Crystal record: K2CaV4O12 (P4/mmm)

The starting structure is that of Cs2SrV4O12 (P4/mmm), with Sr replaced by Ca, and Cs replaced by K.

Method
VASP relaxed the atoms and the lattice in PBE+U, with PBE PAW potentials (O, K_sv, Ca_pv, V_pv), a 520 eV cutoff, Gaussian smearing of 0.05 eV, U = 3.25 eV on V d and 3×3×4 k-points along the computed cell's own vectors. r2SCAN was run once at that geometry, with no U, from the same starting spins. The spins are collinear and spin–orbit coupling is left out, so no moment has an orbital part. An atom's moment is the part within a sphere round it, so the atoms' moments needn't add up to the cell's.

Computing times, on virtual CPUs of a shared Intel Xeon server
Method | k-points | Work | Runs | Total CPU time
PBE+U (VASP) | 3×3×4 | 1 cell of 19 atoms, relaxed | 4 | 56 min
r2SCAN (VASP) | 3×3×4 | 1 cell of 19 atoms, fixed geometry | 1 | 32 min
A total includes any relaxation, mostly from another method's geometry, and further runs for band edges, spin states, other properties or references, whose cells and meshes can differ.

A machine-learned potential finds that the relaxed structure, once disturbed, distorts and gains about 12 meV per atom or more. The PBE+U formation energy is against the pure elements, each relaxed by the same method but with no U on V. It includes the fitted corrections of Wang et al. (2021) that the Materials Project uses: −0.687 eV for each O and −1.700 eV for each V. In a test on known compounds, such values lay typically 0.05 eV per atom from measured enthalpies, and over 0.18 in one case of ten. It doesn't show whether the crystal is stable against other compounds.

Structure
The crystal is tetragonal, P4/mmm (No. 123), with a = 7.840 Å, c = 5.512 Å. These and the sites are of the conventional cell, and the computed one has 19 atoms.

Element | Site | Position | Spin moment in PBE+U (μB) | Spin moment in r2SCAN (μB)
O | 8r | 0.3129, 0.3129, 0.2513 | 0.00 | 0.00
O | 4l | 0, 0.2707, 0 | 0.00 | 0.00
K | 2e | 0, 1/2, 1/2 | 0.00 | 0.00
Ca | 1d | 1/2, 1/2, 1/2 | 0.00 | 0.00
V | 4j | 0.2280, 0.2280, 0 | 0.00 | 0.00

Results
Property | Method and value
Net spin moment of the 19-atom cell | PBE+U gives 0.00 μB, r2SCAN gives 0.00 μB
Formation energy | PBE+U gives −2.538 eV/atom
Volume | PBE+U gives 17.83 Å³ per atom

In PBE+U the state given has no atom with a moment of 0.1 μB or more, and a gap at the computed k-points. Its spins started with sizes of 3 μB on V. The crystal was first relaxed from a start with parallel spins, and two other patterns of signs were then tried at that geometry. Both ended with much the same moments as the first. An order that wasn't tried may lie lower. The relaxation kept the symmetry of the atoms and their starting spins. Any distortions of under 0.02 Å were then averaged out.